Relaxed structures: Si5CGe4

In Si5CGe4, one Si atom in 15 (site 2 of 5) was replaced by Al, V or Bi. All runs used one cell of 30 atoms, in which the atoms and the lattice relaxed.

Al substituting for Si (site 2 of 5) in Si5CGe4 (R3m), 1 in 15, relaxed in PBEsol:
30
Lattice="5.6372 3.2546 -0.0001 -5.6376 3.2554 0.0001 -1.8793 -1.085 15.6024" pbc="T T T"
Ge 0.001 4.341 0.462
Ge -1.88 1.085 0.565
Ge 1.879 1.084 0.565
Al 0 4.34 2.881
Si -1.88 1.085 2.959
Si 1.878 1.084 2.959
Ge -0.001 2.147 3.871
Ge -3.738 2.182 3.873
Ge 3.738 2.181 3.871
Si -3.742 2.18 6.241
Si -0.001 2.152 6.241
Si 3.742 2.178 6.241
Ge -5.638 3.242 7.131
Ge -1.868 3.262 7.135
Ge 1.867 3.262 7.131
Si -5.638 3.249 9.518
Si -1.874 3.258 9.521
Si 1.873 3.258 9.518
Ge -1.879 1.086 10.387
Ge -3.758 4.34 10.387
Ge -0.001 4.339 10.402
Si -1.879 1.034 12.771
Si 1.835 1.111 12.771
Si 0.044 4.366 12.778
C -3.814 2.138 13.313
C 0.056 2.136 13.312
C 3.757 2.235 13.312
Si -3.765 2.167 15.208
Si 0.007 2.165 15.208
Si 3.757 2.178 15.208

V substituting for Si (site 2 of 5) in Si5CGe4 (R3m), 1 in 15, spin-polarized, relaxed in PBEsol:
30
Lattice="5.6096 3.2387 -0.0003 -5.6111 3.2413 0.0002 -1.8704 -1.0799 15.7005" pbc="T T T"
Ge 0.002 4.322 0.433
Ge -1.869 1.082 0.552
Ge -3.739 4.321 0.552
V -0.009 4.316 2.848
Si -1.872 1.083 2.965
Si -3.74 4.319 2.965
Ge -3.781 2.138 3.931
Ge 0.002 2.198 3.936
Ge -1.838 5.384 3.936
Si -0.001 2.137 6.313
Si -3.723 2.171 6.31
Si 3.719 2.171 6.313
Ge -5.611 3.224 7.198
Ge -1.857 3.248 7.194
Ge 1.854 3.249 7.198
Si -5.612 3.235 9.583
Si -1.867 3.243 9.578
Si 1.864 3.242 9.583
Ge -1.87 1.083 10.457
Ge -3.739 4.319 10.457
Ge -0.004 4.318 10.472
Si -1.87 1.04 12.843
Si 1.836 1.1 12.843
Si 0.034 4.34 12.85
C -3.793 2.131 13.378
C 0.053 2.128 13.378
C 3.738 2.221 13.378
Si -3.751 2.155 15.279
Si 0.012 2.152 15.279
Si 3.74 2.174 15.279

Bi substituting for Si (site 2 of 5) in Si5CGe4 (R3m), 1 in 15, relaxed in PBEsol:
30
Lattice="5.7147 3.2994 0 -5.7202 3.3089 0 -1.905 -1.0999 15.5606" pbc="T T T"
Ge 0.002 4.409 0.166
Ge -1.907 1.105 0.508
Ge -3.814 4.408 0.508
Si -1.911 1.102 2.904
Si -3.818 4.405 2.904
Bi -0.005 4.405 2.852
Ge -0.004 1.977 3.923
Ge -3.62 2.318 3.926
Ge 3.613 2.311 3.923
Si -3.804 2.211 6.302
Si -0.004 2.191 6.299
Si 3.799 2.203 6.299
Ge -5.721 3.303 7.14
Ge -1.903 3.309 7.146
Ge 1.897 3.305 7.14
Si -5.72 3.302 9.539
Si -1.901 3.31 9.545
Si 1.897 3.306 9.539
Ge -1.905 1.105 10.369
Ge -3.813 4.409 10.369
Ge -0.003 4.406 10.387
Si -1.906 1.028 12.757
Si 1.841 1.138 12.757
Si 0.072 4.449 12.77
C 0.086 2.123 13.242
C -3.889 2.162 13.242
C 3.785 2.315 13.242
Si -1.908 -1.036 15.127
Si -3.862 2.178 15.129
Si 0.052 2.169 15.127
